Relaxed structures: Hf3ZrN4Cl4

Sheets with different numbers of (100) layers were taken from layered Hf3ZrN4Cl4, stacked as in the bulk. Indices refer to the conventional cell of the ordered crystal (Cm). On the hexagonal axes of the simpler crystal in which Zr and Hf aren't told apart, (100) is of the type {0001}. Each sheet stands free in vacuum, and its atoms and in-plane lattice relaxed.

A sheet of Hf3ZrN4Cl4 (Cm), 1 layer, relaxed in PBE+D3(BJ) (VASP):
12
Lattice="3.5724 0 0 0 6.1884 0 0 0 19.2097" pbc="T T F"
Cl 0 2.063 6.489
Cl 1.786 5.155 6.49
Hf 1.786 3.094 8.295
Hf 0 6.187 8.296
N 1.786 1.031 8.732
N 0 4.124 8.74
N 1.786 3.102 10.45
N 0 6.179 10.452
Zr 1.786 1.032 10.913
Hf 0 4.123 10.899
Cl 0 2.082 12.721
Cl 1.786 5.137 12.714

A sheet of Hf3ZrN4Cl4 (Cm), 2 layers, relaxed in PBE+D3(BJ) (VASP):
24
Lattice="3.5726 0 0 0 6.1887 0 0 0 28.3935" pbc="T T F"
Cl 0 2.063 6.482
Cl 1.786 5.155 6.483
Hf 1.786 3.094 8.289
Hf 0 6.187 8.29
N 1.786 1.031 8.725
N 0 4.124 8.733
N 1.786 3.102 10.442
N 0 6.179 10.444
Zr 1.786 1.032 10.905
Hf 0 4.123 10.891
Cl 0 2.082 12.705
Cl 1.786 5.138 12.698
Cl 1.786 3.093 15.69
Cl 0 6.185 15.689
Hf 1.786 1.028 17.488
Hf 0 4.124 17.488
N 0 2.061 17.924
N 1.786 5.154 17.932
N 1.786 1.02 19.642
N 0 4.132 19.64
Zr 0 2.062 20.104
Hf 1.786 5.153 20.09
Cl 1.786 3.111 21.912
Cl 0 6.167 21.905
